Relaxed structures: TaTe4

In TaTe4, one Ta atom in 8 was replaced by V, Nb or W. All runs used one cell of 40 atoms, in which the atoms and the lattice relaxed.

TaTe4 (P4/mcc), relaxed in SG4 (VASP):
{"group": "P4/mcc", "cell": {"a": 6.497, "c": 6.745}, "sites": [["Ta", "2a", 0, 0, 0.25], ["Te", "8m", 0.1443, 0.3248, 0]]}

TaTe4 (P4/mcc), relaxed in r2SCAN+D3(BJ) (our DFT code):
{"group": "P4/mcc", "cell": {"a": 6.563, "c": 6.852}, "sites": [["Ta", "2a", 0, 0, 0.25], ["Te", "8m", 0.1406, 0.3236, 0]]}

V substituting for Ta in TaTe4 (P4/mcc), 1 in 8, spin-polarized, relaxed in r2SCAN (our DFT code):
{"group": "I422", "cell": {"a": 13.19, "c": 13.963}, "sites": [["Ta", "2a", 0, 0, 0], ["Ta", "4c", 0, 0.5, 0], ["Ta", "4d", 0, 0.5, 0.25], ["Ta", "4e", 0, 0, 0.227], ["Te", "16k", 0.0662, 0.153, 0.3707], ["Te", "16k", 0.0663, 0.3377, 0.6265], ["Te", "16k", 0.0703, 0.1663, 0.8801], ["Te", "16k", 0.0723, 0.3405, 0.1238], ["V", "2b", 0, 0, 0.5]]}

V substituting for Ta in TaTe4 (P4/mcc), 1 in 8, spin-polarized, relaxed in PBEsol (our DFT code):
{"group": "I422", "cell": {"a": 12.97, "c": 13.653}, "sites": [["Ta", "2a", 0, 0, 0], ["Ta", "4c", 0, 0.5, 0], ["Ta", "4d", 0, 0.5, 0.25], ["Ta", "4e", 0, 0, 0.2331], ["Te", "16k", 0.0695, 0.1547, 0.3736], ["Te", "16k", 0.0697, 0.3367, 0.6258], ["Te", "16k", 0.0727, 0.1662, 0.8788], ["Te", "16k", 0.0742, 0.3388, 0.1241], ["V", "2b", 0, 0, 0.5]]}

V substituting for Ta in TaTe4 (P4/mcc), 1 in 8, spin-polarized, relaxed in r2SCAN+D3(BJ) (our DFT code):
{"group": "I422", "cell": {"a": 13.056, "c": 13.817}, "sites": [["Ta", "2a", 0, 0, 0], ["Ta", "4c", 0, 0.5, 0], ["Ta", "4d", 0, 0.5, 0.25], ["Ta", "4e", 0, 0, 0.2285], ["Te", "16k", 0.0678, 0.1546, 0.3713], ["Te", "16k", 0.0681, 0.3365, 0.6263], ["Te", "16k", 0.0718, 0.1672, 0.8797], ["Te", "16k", 0.0735, 0.3391, 0.124], ["V", "2b", 0, 0, 0.5]]}

V substituting for Ta in TaTe4 (P4/mcc), 1 in 8, spin-polarized, relaxed in r2SCAN0 (our DFT code):
{"group": "I422", "cell": {"a": 13.078, "c": 13.878}, "sites": [["Ta", "2a", 0, 0, 0], ["Ta", "4c", 0, 0.5, 0], ["Ta", "4d", 0, 0.5, 0.25], ["Ta", "4e", 0, 0, 0.226], ["Te", "16k", 0.0653, 0.3364, 0.6271], ["Te", "16k", 0.0669, 0.1551, 0.3684], ["Te", "16k", 0.0708, 0.1669, 0.8806], ["Te", "16k", 0.0708, 0.3396, 0.1239], ["V", "2b", 0, 0, 0.5]]}

V substituting for Ta in TaTe4 (P4/mcc), 1 in 8, spin-polarized, relaxed in HSE06 (our DFT code):
{"group": "I422", "cell": {"a": 13.084, "c": 13.884}, "sites": [["Ta", "2a", 0, 0, 0], ["Ta", "4c", 0, 0.5, 0], ["Ta", "4d", 0, 0.5, 0.25], ["Ta", "4e", 0, 0, 0.2273], ["Te", "16k", 0.0657, 0.3366, 0.6268], ["Te", "16k", 0.0676, 0.1546, 0.3691], ["Te", "16k", 0.071, 0.3396, 0.1241], ["Te", "16k", 0.0715, 0.1664, 0.8804], ["V", "2b", 0, 0, 0.5]]}

Nb substituting for Ta in TaTe4 (P4/mcc), 1 in 8, relaxed in r2SCAN (our DFT code):
{"group": "I422", "cell": {"a": 13.252, "c": 13.853}, "sites": [["Nb", "2b", 0, 0, 0.5], ["Ta", "2a", 0, 0, 0], ["Ta", "4c", 0, 0.5, 0], ["Ta", "4d", 0, 0.5, 0.25], ["Ta", "4e", 0, 0, 0.2623], ["Te", "16k", 0.0678, 0.1582, 0.8725], ["Te", "16k", 0.0678, 0.3392, 0.1252], ["Te", "16k", 0.0696, 0.1633, 0.3772], ["Te", "16k", 0.07, 0.3396, 0.6248]]}

Nb substituting for Ta in TaTe4 (P4/mcc), 1 in 8, relaxed in PBEsol (our DFT code):
{"group": "I422", "cell": {"a": 13.034, "c": 13.593}, "sites": [["Nb", "2b", 0, 0, 0.5], ["Ta", "2a", 0, 0, 0], ["Ta", "4c", 0, 0.5, 0], ["Ta", "4d", 0, 0.5, 0.25], ["Ta", "4e", 0, 0, 0.2604], ["Te", "16k", 0.0705, 0.3381, 0.1251], ["Te", "16k", 0.0706, 0.1597, 0.8726], ["Te", "16k", 0.0718, 0.1641, 0.3774], ["Te", "16k", 0.0728, 0.3383, 0.6249]]}

Nb substituting for Ta in TaTe4 (P4/mcc), 1 in 8, relaxed in r2SCAN+D3(BJ) (our DFT code):
{"group": "I422", "cell": {"a": 13.101, "c": 13.74}, "sites": [["Nb", "2b", 0, 0, 0.5], ["Ta", "2a", 0, 0, 0], ["Ta", "4c", 0, 0.5, 0], ["Ta", "4d", 0, 0.5, 0.25], ["Ta", "4e", 0, 0, 0.2624], ["Te", "16k", 0.0694, 0.338, 0.1251], ["Te", "16k", 0.0695, 0.1595, 0.8725], ["Te", "16k", 0.0712, 0.1647, 0.3773], ["Te", "16k", 0.0718, 0.3383, 0.6249]]}

Nb substituting for Ta in TaTe4 (P4/mcc), 1 in 8, relaxed in HSE06 (our DFT code):
{"group": "I422", "cell": {"a": 13.109, "c": 13.76}, "sites": [["Nb", "2b", 0, 0, 0.5], ["Ta", "2a", 0, 0, 0], ["Ta", "4c", 0, 0.5, 0], ["Ta", "4d", 0, 0.5, 0.25], ["Ta", "4e", 0, 0, 0.263], ["Te", "16k", 0.0676, 0.1593, 0.8721], ["Te", "16k", 0.0685, 0.1648, 0.3774], ["Te", "16k", 0.0693, 0.3387, 0.1249], ["Te", "16k", 0.0722, 0.3383, 0.6244]]}

W substituting for Ta in TaTe4 (P4/mcc), 1 in 8, relaxed in r2SCAN (our DFT code):
{"group": "I422", "cell": {"a": 13.25, "c": 13.832}, "sites": [["Ta", "2a", 0, 0, 0], ["Ta", "4c", 0, 0.5, 0], ["Ta", "4d", 0, 0.5, 0.25], ["Ta", "4e", 0, 0, 0.2658], ["Te", "16k", 0.0671, 0.1578, 0.8712], ["Te", "16k", 0.0679, 0.1622, 0.3809], ["Te", "16k", 0.0682, 0.3395, 0.1254], ["Te", "16k", 0.0721, 0.34, 0.6242], ["W", "2b", 0, 0, 0.5]]}

W substituting for Ta in TaTe4 (P4/mcc), 1 in 8, relaxed in PBEsol (our DFT code):
{"group": "I422", "cell": {"a": 13.026, "c": 13.588}, "sites": [["Ta", "2a", 0, 0, 0], ["Ta", "4c", 0, 0.5, 0], ["Ta", "4d", 0, 0.5, 0.25], ["Ta", "4e", 0, 0, 0.2642], ["Te", "16k", 0.0699, 0.1591, 0.8712], ["Te", "16k", 0.0704, 0.1634, 0.381], ["Te", "16k", 0.0707, 0.3384, 0.1253], ["Te", "16k", 0.0747, 0.3386, 0.6243], ["W", "2b", 0, 0, 0.5]]}

W substituting for Ta in TaTe4 (P4/mcc), 1 in 8, relaxed in SG4 (VASP):
{"group": "I422", "cell": {"a": 12.963, "c": 13.514}, "sites": [["Ta", "2a", 0, 0, 0], ["Ta", "4c", 0, 0.5, 0], ["Ta", "4d", 0, 0.5, 0.25], ["Ta", "4e", 0, 0, 0.2641], ["Te", "16k", 0.071, 0.1596, 0.8711], ["Te", "16k", 0.0711, 0.1643, 0.3812], ["Te", "16k", 0.0715, 0.3377, 0.1253], ["Te", "16k", 0.0757, 0.3378, 0.6243], ["W", "2b", 0, 0, 0.5]]}

W substituting for Ta in TaTe4 (P4/mcc), 1 in 8, relaxed in r2SCAN+D3(BJ) (our DFT code):
{"group": "I422", "cell": {"a": 13.11, "c": 13.706}, "sites": [["Ta", "2a", 0, 0, 0], ["Ta", "4c", 0, 0.5, 0], ["Ta", "4d", 0, 0.5, 0.25], ["Ta", "4e", 0, 0, 0.265], ["Te", "16k", 0.0687, 0.1592, 0.8714], ["Te", "16k", 0.0697, 0.1632, 0.3808], ["Te", "16k", 0.0699, 0.3383, 0.1254], ["Te", "16k", 0.0734, 0.3387, 0.6243], ["W", "2b", 0, 0, 0.5]]}

W substituting for Ta in TaTe4 (P4/mcc), 1 in 8, relaxed in HSE06 (VASP):
{"group": "I422", "cell": {"a": 13.085, "c": 13.707}, "sites": [["Ta", "2a", 0, 0, 0], ["Ta", "4c", 0, 0.5, 0], ["Ta", "4d", 0, 0.5, 0.25], ["Ta", "4e", 0, 0, 0.263], ["Te", "16k", 0.0681, 0.1594, 0.8715], ["Te", "16k", 0.0689, 0.3384, 0.1254], ["Te", "16k", 0.069, 0.1626, 0.3807], ["Te", "16k", 0.0721, 0.3386, 0.6241], ["W", "2b", 0, 0, 0.5]]}
